Relaxed structures: Sr2SnS4

In Sr2SnS4, a fraction x of the Sr atoms was replaced by Ba. Every composition used one cell of 14 atoms with 4 of these sites, and the atoms and the lattice relaxed.

Sr2SnS4 (Ama2), relaxed in HSE06 (our DFT code):
{"group": "Ama2", "cell": {"a": 10.04, "b": 10.48, "c": 7.292}, "sites": [["S", "4b", 0.25, 0.0709, 0.8156], ["S", "4b", 0.25, 0.4357, 0.7395], ["S", "8c", 0.0576, 0.2695, 0.1646], ["Sn", "4b", 0.25, 0.2746, 0.9713], ["Sr", "4a", 0, 0, 0.0026], ["Sr", "4b", 0.25, 0.1879, 0.4599]]}

Sr2SnS4 (Ama2), relaxed in BEEF-vdW (VASP):
{"group": "Ama2", "cell": {"a": 10.16, "b": 10.575, "c": 7.369}, "sites": [["S", "4b", 0.25, 0.0712, 0.8156], ["S", "4b", 0.25, 0.4371, 0.7389], ["S", "8c", 0.0572, 0.2706, 0.1657], ["Sn", "4b", 0.25, 0.2761, 0.9722], ["Sr", "4a", 0, 0, 0.0006], ["Sr", "4b", 0.25, 0.1867, 0.4594]]}

Sr2SnS4 (Ama2), relaxed in r2SCAN+SOC (our DFT code):
{"group": "Ama2", "cell": {"a": 10.044, "b": 10.435, "c": 7.3}, "sites": [["S", "4b", 0.25, 0.071, 0.8156], ["S", "4b", 0.25, 0.4374, 0.739], ["S", "8c", 0.0564, 0.2719, 0.1648], ["Sn", "4b", 0.25, 0.2761, 0.9723], ["Sr", "4a", 0, 0, 0.001], ["Sr", "4b", 0.25, 0.1893, 0.4606]]}

Sr2SnS4 (Ama2), relaxed in HISS (our DFT code):
{"group": "Ama2", "cell": {"a": 9.988, "b": 10.439, "c": 7.276}, "sites": [["S", "4b", 0.25, 0.072, 0.8163], ["S", "4b", 0.25, 0.4356, 0.7411], ["S", "8c", 0.058, 0.2703, 0.1633], ["Sn", "4b", 0.25, 0.275, 0.9712], ["Sr", "4a", 0, 0, 0.0027], ["Sr", "4b", 0.25, 0.1878, 0.4602]]}

BaSr3Sn2S8 (C2), relaxed in PBEsol (our DFT code):
{"group": "C2", "cell": {"a": 10.319, "b": 7.182, "c": 10.352, "beta": 90.38}, "sites": [["Ba", "2a", 0, 0.0013, 0], ["S", "4c", 0.0624, 0.768, 0.259], ["S", "4c", 0.0715, 0.186, 0.7439], ["S", "4c", 0.226, 0.3403, 0.4524], ["S", "4c", 0.2264, 0.3157, 0.0764], ["Sn", "4c", 0.2216, 0.5252, 0.2573], ["Sr", "2b", 0, 0.0082, 0.5], ["Sr", "4c", 0.1886, 0.5419, 0.7236]]}

BaSr3Sn2S8 (C2), relaxed in r2SCAN (our DFT code):
{"group": "C2", "cell": {"a": 10.525, "b": 7.276, "c": 10.475, "beta": 90.45}, "sites": [["Ba", "2a", 0, 0.0014, 0], ["S", "4c", 0.064, 0.7621, 0.2594], ["S", "4c", 0.0759, 0.1848, 0.7439], ["S", "4c", 0.2262, 0.3441, 0.45], ["S", "4c", 0.2265, 0.317, 0.0802], ["Sn", "4c", 0.222, 0.5257, 0.2572], ["Sr", "2b", 0, 0.0094, 0.5], ["Sr", "4c", 0.1866, 0.5425, 0.7214]]}

BaSr3Sn2S8 (C2), relaxed in BEEF-vdW (VASP):
{"group": "C2", "cell": {"a": 10.662, "b": 7.341, "c": 10.574, "beta": 90.48}, "sites": [["Ba", "2a", 0, 0.0017, 0], ["S", "4c", 0.0637, 0.7621, 0.259], ["S", "4c", 0.0766, 0.1849, 0.7443], ["S", "4c", 0.2269, 0.3437, 0.4495], ["S", "4c", 0.2278, 0.3156, 0.0802], ["Sn", "4c", 0.2216, 0.5257, 0.2567], ["Sr", "2b", 0, 0.0106, 0.5], ["Sr", "4c", 0.1844, 0.5437, 0.7215]]}

BaSr3Sn2S8 (C2), relaxed in HISS (our DFT code):
{"group": "C2", "cell": {"a": 10.509, "b": 7.246, "c": 10.443, "beta": 90.43}, "sites": [["Ba", "2a", 0, 0.001, 0], ["S", "4c", 0.0655, 0.7603, 0.2594], ["S", "4c", 0.077, 0.1838, 0.7439], ["S", "4c", 0.2272, 0.3466, 0.4494], ["S", "4c", 0.2277, 0.3168, 0.0834], ["Sn", "4c", 0.2227, 0.5263, 0.2577], ["Sr", "2b", 0, 0.0092, 0.5], ["Sr", "4c", 0.185, 0.5428, 0.7194]]}

BaSrSnS4 (Ama2), relaxed in PBEsol (our DFT code):
{"group": "Ama2", "cell": {"a": 9.863, "b": 10.435, "c": 7.549}, "sites": [["Ba", "4b", 0.25, 0.1863, 0.4637], ["S", "4b", 0.25, 0.0601, 0.8252], ["S", "4b", 0.25, 0.4309, 0.74], ["S", "8c", 0.0516, 0.2686, 0.1528], ["Sn", "4b", 0.25, 0.2694, 0.9681], ["Sr", "4a", 0, 0, 0.0157]]}

BaSrSnS4 (Ama2), relaxed in r2SCAN (our DFT code):
{"group": "Ama2", "cell": {"a": 9.958, "b": 10.628, "c": 7.683}, "sites": [["Ba", "4b", 0.25, 0.1849, 0.4641], ["S", "4b", 0.25, 0.0624, 0.8269], ["S", "4b", 0.25, 0.4286, 0.7457], ["S", "8c", 0.0543, 0.2675, 0.1482], ["Sn", "4b", 0.25, 0.2678, 0.9666], ["Sr", "4a", 0, 0, 0.0185]]}

BaSrSnS4 (Ama2), relaxed in BEEF-vdW (VASP):
{"group": "Ama2", "cell": {"a": 10.043, "b": 10.751, "c": 7.75}, "sites": [["Ba", "4b", 0.25, 0.1832, 0.464], ["S", "4b", 0.25, 0.0628, 0.8265], ["S", "4b", 0.25, 0.4291, 0.7456], ["S", "8c", 0.0543, 0.2667, 0.1487], ["Sn", "4b", 0.25, 0.2681, 0.9666], ["Sr", "4a", 0, 0, 0.018]]}

BaSrSnS4 (Ama2), relaxed in r2SCAN+SOC (our DFT code):
{"group": "Ama2", "cell": {"a": 9.96, "b": 10.626, "c": 7.682}, "sites": [["Ba", "4b", 0.25, 0.1849, 0.4641], ["S", "4b", 0.25, 0.0624, 0.827], ["S", "4b", 0.25, 0.4286, 0.7456], ["S", "8c", 0.0544, 0.2676, 0.1482], ["Sn", "4b", 0.25, 0.2678, 0.9666], ["Sr", "4a", 0, 0, 0.0185]]}

BaSrSnS4 (Ama2), relaxed in HISS (our DFT code):
{"group": "Ama2", "cell": {"a": 9.878, "b": 10.655, "c": 7.658}, "sites": [["Ba", "4b", 0.25, 0.184, 0.4641], ["S", "4b", 0.25, 0.064, 0.8274], ["S", "4b", 0.25, 0.427, 0.748], ["S", "8c", 0.0554, 0.2656, 0.1463], ["Sn", "4b", 0.25, 0.2668, 0.9652], ["Sr", "4a", 0, 0, 0.0209]]}

Ba3SrSn2S8 (C2), relaxed in PBEsol (our DFT code):
{"group": "C2", "cell": {"a": 10.535, "b": 7.535, "c": 10.046, "beta": 91.11}, "sites": [["Ba", "2b", 0, 0.9939, 0.5], ["Ba", "4c", 0.1875, 0.4629, 0.2468], ["S", "4c", 0.0672, 0.8239, 0.2375], ["S", "4c", 0.068, 0.2409, 0.7524], ["S", "4c", 0.2231, 0.6534, 0.5556], ["S", "4c", 0.2308, 0.6568, 0.9466], ["Sn", "4c", 0.227, 0.4706, 0.7528], ["Sr", "2a", 0, 0.0257, 0]]}

Ba3SrSn2S8 (C2), relaxed in BEEF-vdW (VASP):
{"group": "C2", "cell": {"a": 10.859, "b": 7.719, "c": 10.256, "beta": 91.19}, "sites": [["Ba", "2b", 0, 0.9959, 0.5], ["Ba", "4c", 0.1839, 0.4628, 0.2459], ["S", "4c", 0.0699, 0.2454, 0.7527], ["S", "4c", 0.0707, 0.8257, 0.238], ["S", "4c", 0.2241, 0.6508, 0.559], ["S", "4c", 0.2327, 0.6534, 0.9439], ["Sn", "4c", 0.2276, 0.4696, 0.7529], ["Sr", "2a", 0, 0.0252, 0]]}

Ba3SrSn2S8 (C2), relaxed in HISS (our DFT code):
{"group": "C2", "cell": {"a": 10.748, "b": 7.625, "c": 10.093, "beta": 91.25}, "sites": [["Ba", "2b", 0, 0.9965, 0.5], ["Ba", "4c", 0.1848, 0.4631, 0.2461], ["S", "4c", 0.0718, 0.2476, 0.7526], ["S", "4c", 0.0719, 0.8267, 0.2377], ["S", "4c", 0.2245, 0.6486, 0.5602], ["S", "4c", 0.2335, 0.6511, 0.943], ["Sn", "4c", 0.2285, 0.4685, 0.753], ["Sr", "2a", 0, 0.0283, 0]]}

Ba2SnS4 (Ama2), relaxed in HSE06 (our DFT code):
{"group": "Ama2", "cell": {"a": 10.396, "b": 10.899, "c": 7.605}, "sites": [["Ba", "4a", 0, 0, 0.004], ["Ba", "4b", 0.25, 0.185, 0.4604], ["S", "4b", 0.25, 0.0799, 0.8258], ["S", "4b", 0.25, 0.4295, 0.7456], ["S", "8c", 0.0621, 0.2761, 0.1551], ["Sn", "4b", 0.25, 0.2765, 0.9723]]}

Ba2SnS4 (Ama2), relaxed in BEEF-vdW (VASP):
{"group": "Ama2", "cell": {"a": 10.505, "b": 10.972, "c": 7.679}, "sites": [["Ba", "4a", 0, 0, 0.0025], ["Ba", "4b", 0.25, 0.1843, 0.4603], ["S", "4b", 0.25, 0.0801, 0.8258], ["S", "4b", 0.25, 0.4314, 0.7442], ["S", "8c", 0.0613, 0.2778, 0.1561], ["Sn", "4b", 0.25, 0.2782, 0.9731]]}

Ba2SnS4 (Ama2), relaxed in r2SCAN+SOC (our DFT code):
{"group": "Ama2", "cell": {"a": 10.408, "b": 10.845, "c": 7.619}, "sites": [["Ba", "4a", 0, 0, 0.0025], ["Ba", "4b", 0.25, 0.1863, 0.4611], ["S", "4b", 0.25, 0.0803, 0.8261], ["S", "4b", 0.25, 0.4312, 0.7448], ["S", "8c", 0.061, 0.2793, 0.1552], ["Sn", "4b", 0.25, 0.2783, 0.9734]]}

Ba2SnS4 (Ama2), relaxed in HISS (our DFT code):
{"group": "Ama2", "cell": {"a": 10.343, "b": 10.849, "c": 7.584}, "sites": [["Ba", "4a", 0, 0, 0.0038], ["Ba", "4b", 0.25, 0.1854, 0.4609], ["S", "4b", 0.25, 0.0814, 0.8268], ["S", "4b", 0.25, 0.4297, 0.7464], ["S", "8c", 0.0623, 0.2777, 0.154], ["Sn", "4b", 0.25, 0.2775, 0.9724]]}
